Relaxed structures: CdSnO3

In CdSnO3, a fraction x of the Sn atoms was replaced by Hf. Every composition used one cell of 20 atoms with 4 of these sites, and the atoms and the lattice relaxed.

Cd4HfSn3O12 (P-1), relaxed in PBEsol (VASP):
{"group": "P-1", "cell": {"a": 5.484, "b": 5.62, "c": 7.927, "alpha": 89.8, "beta": 89.98, "gamma": 89.8}, "sites": [["Cd", "2i", 0.0138, 0.4524, 0.2494], ["Cd", "2i", 0.4894, 0.9541, 0.2496], ["Hf", "1a", 0, 0, 0], ["O", "2i", 0.1099, 0.9536, 0.7491], ["O", "2i", 0.1928, 0.6946, 0.0567], ["O", "2i", 0.1957, 0.699, 0.4358], ["O", "2i", 0.3041, 0.2003, 0.434], ["O", "2i", 0.308, 0.1957, 0.0564], ["O", "2i", 0.3834, 0.4459, 0.7491], ["Sn", "1b", 0, 0, 0.5], ["Sn", "1e", 0.5, 0.5, 0], ["Sn", "1h", 0.5, 0.5, 0.5]]}

Cd2HfSnO6 (P21/c), relaxed in PBEsol (VASP):
{"group": "P2_1/c", "cell": {"a": 5.483, "b": 5.626, "c": 9.639, "beta": 124.65}, "sites": [["Cd", "4e", 0.2386, 0.5458, 0.2495], ["Hf", "2a", 0, 0, 0], ["O", "4e", 0.1335, 0.6959, 0.9404], ["O", "4e", 0.25, 0.1959, 0.942], ["O", "4e", 0.3607, 0.5483, 0.7502], ["Sn", "2d", 0.5, 0, 0.5]]}

Cd4Hf3SnO12 (P-1), relaxed in PBEsol (VASP):
{"group": "P-1", "cell": {"a": 5.481, "b": 5.637, "c": 7.936, "alpha": 89.88, "beta": 89.99, "gamma": 89.87}, "sites": [["Cd", "2i", 0.0096, 0.545, 0.75], ["Cd", "2i", 0.488, 0.0465, 0.7495], ["Hf", "1a", 0, 0, 0], ["Hf", "1e", 0.5, 0.5, 0], ["Hf", "1h", 0.5, 0.5, 0.5], ["O", "2i", 0.1113, 0.0498, 0.2504], ["O", "2i", 0.1901, 0.3062, 0.9426], ["O", "2i", 0.1932, 0.3026, 0.5598], ["O", "2i", 0.3064, 0.8037, 0.5601], ["O", "2i", 0.3104, 0.8072, 0.9436], ["O", "2i", 0.3922, 0.5451, 0.2502], ["Sn", "1b", 0, 0, 0.5]]}

CdHfO3 (Pnma), relaxed in r2SCAN (VASP):
{"group": "Pnma", "cell": {"a": 5.661, "b": 7.961, "c": 5.499}, "sites": [["Cd", "4c", 0.0448, 0.25, 0.4898], ["Hf", "4a", 0, 0, 0], ["O", "4c", 0.0457, 0.75, 0.1073], ["O", "8d", 0.1952, 0.5571, 0.6916]]}

CdHfO3 (Pnma), relaxed in PBEsol (VASP):
{"group": "Pnma", "cell": {"a": 5.646, "b": 7.945, "c": 5.48}, "sites": [["Cd", "4c", 0.0455, 0.25, 0.4897], ["Hf", "4a", 0, 0, 0], ["O", "4c", 0.0469, 0.75, 0.1081], ["O", "8d", 0.1938, 0.5577, 0.69]]}
